VCoSi (P-62m)

VCoSi was modelled from TiCoSi (P-62m) by replacing Ti by V.

Method
The geometry is from PBEsol (VASP, 500 eV cutoff) under symmetry constraints. Values from the machine-learned potential PET-OMat-S follow a separate relaxation.

Computing times, on virtual CPUs of a shared Intel Xeon server
Method | k-points | One run
PBEsol (VASP) | 6×6×8 | 1.9 min on 1 CPU
PET-OMat-S | n/a | under 1 s on 1 CPU
One run is the wall time to compute the 9-atom cell from scratch, at fixed geometry with those k-points, plus any analysis of its bands, orbitals and charges, which differs between methods.

The properties listed below are for a state with no moment on Co. The density of states is a broadened average over interpolated bands, and can be 20% or more from the value at the Fermi level itself.

Structure
data_VCoSi
_symmetry_space_group_name_H-M 'P-62m'
_symmetry_Int_Tables_number 189
_cell_length_a 5.901
_cell_length_b 5.901
_cell_length_c 3.489
_cell_angle_alpha 90
_cell_angle_beta 90
_cell_angle_gamma 120
loop_
_atom_site_label
_atom_site_fract_x
_atom_site_fract_y
_atom_site_fract_z
Si1 0.3333 0.6667 0
Si2 0 0 0.5
V1 0 0.4195 0.5
Co1 0 0.7515 0

Properties
Formation energy (eV/atom): PBEsol gives −0.605, PET-OMat-S gives −0.543
Volume per atom (Å³): PBEsol gives 11.69, PET-OMat-S gives 12.11
Bulk modulus (GPa): PET-OMat-S gives 194
Density of states at E_F (states/eV per atom): PBEsol gives 1.11

It has no band gap in PBEsol, and the states at the Fermi level are mainly V d and Co d.

Experiment
A sample of this composition has been made, with a cell that fits Pnma (Landrum et al., 1998).

Stability
At 0 K, PET-OMat-S finds no imaginary vibration in a supercell of 72 atoms.